Relaxed structures: ScPt2Zn

One point defect at a time was put into ScPt2Zn: Sc vacancy; Zn-on-Pt antisite. The perfect cell has 32 atoms. Its lattice was held, and the atoms relaxed.

A neutral Sc vacancy in ScPt2Zn (P4/mmm), 32-atom cell, relaxed in r2SCAN (VASP):
{"group": "I4/mmm", "cell": {"a": 9.402, "c": 11.538}, "sites": [["Pt", "16n", 0, 0.247, 0.3702], ["Pt", "16n", 0, 0.254, 0.1313], ["Sc", "2b", 0, 0, 0.5], ["Sc", "4c", 0, 0.5, 0], ["Sc", "8h", 0.2442, 0.2442, 0], ["Zn", "4d", 0, 0.5, 0.25], ["Zn", "4e", 0, 0, 0.2339], ["Zn", "8f", 0.25, 0.25, 0.25]]}

A neutral Sc vacancy in ScPt2Zn (P4/mmm), 32-atom cell, relaxed in PBEsol (VASP):
{"group": "I4/mmm", "cell": {"a": 9.335, "c": 11.451}, "sites": [["Pt", "16n", 0, 0.2472, 0.3703], ["Pt", "16n", 0, 0.253, 0.1305], ["Sc", "2b", 0, 0, 0.5], ["Sc", "4c", 0, 0.5, 0], ["Sc", "8h", 0.2446, 0.2446, 0], ["Zn", "4d", 0, 0.5, 0.25], ["Zn", "4e", 0, 0, 0.235], ["Zn", "8f", 0.25, 0.25, 0.25]]}

A neutral Zn-on-Pt antisite in ScPt2Zn (P4/mmm), 32-atom cell, relaxed in r2SCAN (VASP):
{"group": "I4mm", "cell": {"a": 9.402, "c": 11.538}, "sites": [["Pt", "2a", 0, 0, 0.123], ["Pt", "2a", 0, 0, 0.3642], ["Pt", "2a", 0, 0, 0.634], ["Pt", "4b", 0, 0.5, 0.1311], ["Pt", "4b", 0, 0.5, 0.3701], ["Pt", "8c", 0.2461, 0.2461, 0.8702], ["Pt", "8c", 0.2479, 0.2479, 0.6318], ["Sc", "8d", 0, 0.249, 0.4996], ["Sc", "8d", 0, 0.2532, 0.0023], ["Zn", "2a", 0, 0, 0.8584], ["Zn", "8d", 0, 0.2495, 0.2507], ["Zn", "8d", 0, 0.2543, 0.7498]]}

A neutral Zn-on-Pt antisite in ScPt2Zn (P4/mmm), 32-atom cell, relaxed in PBEsol (VASP):
{"group": "I4mm", "cell": {"a": 9.335, "c": 11.451}, "sites": [["Pt", "2a", 0, 0, 0.1235], ["Pt", "2a", 0, 0, 0.3652], ["Pt", "2a", 0, 0, 0.6334], ["Pt", "4b", 0, 0.5, 0.1306], ["Pt", "4b", 0, 0.5, 0.3702], ["Pt", "8c", 0.2468, 0.2468, 0.8704], ["Pt", "8c", 0.2483, 0.2483, 0.6313], ["Sc", "8d", 0, 0.2491, 0.4997], ["Sc", "8d", 0, 0.2531, 0.0021], ["Zn", "2a", 0, 0, 0.8599], ["Zn", "8d", 0, 0.2495, 0.2507], ["Zn", "8d", 0, 0.2536, 0.7499]]}
